Pd3Ga2Sb2 (C2/m)

This crystal was modelled from Ni3Ga2Sb2 (C2/m; itself made from Ni3Sn4 by substitution) by replacing Ni by Pd.

How was it computed?
We optimised the atoms and lattice with plane-wave PBE in VASP, keeping the symmetry. For comparison we relaxed it with the machine-learned potential PET-OMat-S.

Computing times, on virtual CPUs of a shared server
Method | k-points | One run
PBE (VASP) | 10×10×7 | 3.4 min on 6 CPUs
PET-OMat-S | n/a | under 1 s on 1 CPU
One run is the wall time to compute the 7-atom cell from scratch, at fixed geometry with those k-points, plus any analysis of its bands, orbitals and charges, which differs between methods.

The density of states is a broadened average over interpolated bands, and can be 20% or more from the value at the Fermi level itself.

Where are the atoms?
The crystal is monoclinic, C2/m (No. 12), with a = 12.998 Å, b = 3.994 Å, c = 6.199 Å, β = 118.2°. Its sites are Pd 2a (0, 0, 0), 4i (0.2496, 0, 0.214); Ga 4i (0.3851, 0, 0.029); Sb 4i (0.1182, 0, 0.491).

What does the calculation predict?
Property | Method and value
Formation energy (eV/atom) | PBE gives −0.414, PET-OMat-S gives −0.416
Volume per atom (Å³) | PBE gives 20.25, PET-OMat-S gives 20.29
Bulk modulus (GPa) | PET-OMat-S gives 91
Density of states at E_F (states/eV per atom) | PBE gives 0.40

It has no band gap in PBE.

What is known of its stability?
At 0 K, PET-OMat-S finds no imaginary vibration in a supercell of 56 atoms.